Relaxed structures: Cu3TaSe2Te2

In Cu3TaSe2Te2, one Cu atom in 12 (site 2 of 2) was replaced by Zn or Ag. All runs used one cell of 32 atoms, in which the atoms and the lattice relaxed.

Zn substituting for Cu (site 2 of 2) in Cu3TaSe2Te2 (Cmm2), 1 in 12, relaxed in r2SCAN (VASP):
32
Lattice="-8.166 -0.0063 -5.7862 8.166 0.0063 -5.7862 -0.0065 -8.3693 -5.7862" pbc="T T T"
Se -0.045 -6.396 -15.933
Te 5.979 -8.363 -12.986
Te -1.905 -4.188 -12.986
Te 1.913 -4.117 -12.964
Cu -0.03 -8.357 -11.585
Se -0.011 -6.367 -10.13
Se -4.048 -6.161 -10.147
Se 4.085 -6.184 -10.13
Se -4.076 -2.167 -10.141
Se 4.083 -2.191 -10.137
Se -0.01 -2.02 -10.141
Cu 2.037 -6.275 -8.757
Cu 2.034 -2.114 -8.786
Ta -0.009 -8.366 -8.722
Zn -6.129 -6.282 -8.743
Cu -2.034 -6.271 -8.732
Cu 6.107 -6.28 -8.732
Ta 4.082 -4.185 -8.722
Ta -4.052 -4.146 -8.716
Cu -2.043 -2.094 -8.745
Ta -0.034 -0.042 -8.716
Te -1.886 -4.183 -7.191
Te 1.901 -4.181 -7.206
Te 2.167 -0.065 -7.178
Te -5.987 -0.006 -7.206
Te -2.2 -0.005 -7.191
Cu -4.062 -4.2 -5.799
Cu 4.077 -4.15 -5.811
Se -0.003 -1.99 -4.351
Cu -2.043 -2.094 -2.967
Cu 2.046 -2.067 -3
Cu 0.003 -0.031 -0.024

Zn substituting for Cu (site 2 of 2) in Cu3TaSe2Te2 (Cmm2), 1 in 12, relaxed in PBEsol (VASP):
32
Lattice="-8.0287 0.0023 -5.7157 8.0287 -0.0023 -5.7157 0.0023 -8.2363 -5.7157" pbc="T T T"
Te 5.854 -8.236 -12.806
Te -1.836 -4.12 -12.806
Te 1.852 -4.041 -12.774
Cu -0.021 -8.224 -11.439
Se 7.979 -6.266 -10.059
Se -3.961 -6.09 -10.059
Se -0.002 -6.236 -10.029
Se 4.02 -6.12 -10.029
Se 4.018 -2.13 -10.038
Se -0.008 -2.014 -10.039
Cu 2.001 -2.081 -8.68
Ta 0 -8.234 -8.615
Zn -6.02 -6.175 -8.632
Cu -1.993 -6.171 -8.631
Cu 2.009 -6.178 -8.648
Cu 6.011 -6.184 -8.631
Ta -3.988 -4.086 -8.612
Ta 4.018 -4.122 -8.615
Cu -2.007 -2.058 -8.636
Ta -0.025 -0.031 -8.612
Te -1.823 -4.118 -7.083
Te 1.84 -4.116 -7.095
Te 2.164 -0.078 -7.058
Te -5.853 -0.001 -7.095
Te -2.19 0.001 -7.083
Cu -3.99 -4.13 -5.723
Cu 4.013 -4.088 -5.736
Cu -8.026 -0.029 -5.736
Se 4.023 -2.106 -4.323
Se -0.002 -1.989 -4.322
Cu 2.015 -2.038 -2.965
Cu -2.007 -2.058 -2.93

Ag substituting for Cu (site 2 of 2) in Cu3TaSe2Te2 (Cmm2), 1 in 12, relaxed in r2SCAN (VASP):
32
Lattice="-8.2023 -0.0634 -5.8098 8.2023 0.0634 -5.8098 -0.0658 -8.443 -5.8098" pbc="T T T"
Te 5.933 -8.39 -13.092
Te -1.931 -4.243 -13.092
Te -6.114 -8.474 -13.026
Te 1.953 -4.067 -13.011
Se -0.025 -6.453 -10.171
Se 7.987 -6.47 -10.224
Se -3.984 -6.163 -10.224
Se 4.028 -6.18 -10.171
Se -4.091 -2.213 -10.166
Se -0.043 -2.04 -10.166
Se 4.069 -2.189 -10.15
Ta -0.067 -8.441 -8.757
Ag -6.201 -6.38 -8.795
Cu -2.036 -6.31 -8.772
Cu 2.001 -6.316 -8.771
Cu 6.038 -6.323 -8.772
Ta -4.088 -4.209 -8.759
Ta 4.069 -4.192 -8.757
Cu 1.996 -2.155 -8.799
Cu -2.067 -2.127 -8.766
Ta -0.046 -0.044 -8.759
Te -1.927 -4.222 -7.221
Te 1.914 -4.222 -7.216
Te 2.115 -0.122 -7.201
Te -2.207 -0.031 -7.221
Cu -4.092 -4.228 -5.81
Cu 4.124 -4.117 -5.843
Cu -0.042 -0.025 -5.81
Cu 8.147 -0.009 -5.843
Se -0.001 -2.001 -4.34
Cu -2.067 -2.127 -2.995
Cu 2.072 -2.035 -2.989

Ag substituting for Cu (site 2 of 2) in Cu3TaSe2Te2 (Cmm2), 1 in 12, relaxed in PBEsol (VASP):
32
Lattice="-8.0714 -0.0565 -5.7267 8.0714 0.0565 -5.7267 -0.0586 -8.324 -5.7267" pbc="T T T"
Te 5.812 -8.274 -12.881
Te -1.864 -4.184 -12.881
Te -5.975 -8.349 -12.822
Te 1.887 -4.012 -12.801
Se 7.876 -6.35 -10.098
Se -3.928 -6.107 -10.098
Se -0.022 -6.334 -10.05
Se 3.97 -6.124 -10.05
Se -4.028 -2.153 -10.044
Se 4.01 -2.132 -10.026
Se -0.037 -2.037 -10.044
Ag -6.098 -6.285 -8.659
Cu 1.974 -6.229 -8.653
Cu 1.97 -2.122 -8.675
Ta -0.061 -8.321 -8.631
Cu -2.004 -6.22 -8.648
Cu 5.951 -6.238 -8.648
Ta -4.025 -4.149 -8.632
Ta 4.009 -4.136 -8.631
Cu -2.033 -2.095 -8.649
Ta -0.04 -0.041 -8.632
Te -1.86 -4.161 -7.101
Te 1.852 -4.165 -7.096
Te 2.12 -0.121 -7.074
Te -2.205 -0.029 -7.101
Cu 4.056 -4.065 -5.754
Cu 8.022 -0.012 -5.754
Cu -4.022 -4.167 -5.723
Cu -0.043 -0.023 -5.723
Se -0.004 -2.002 -4.299
Cu -2.033 -2.095 -2.946
Cu 2.037 -2.011 -2.948
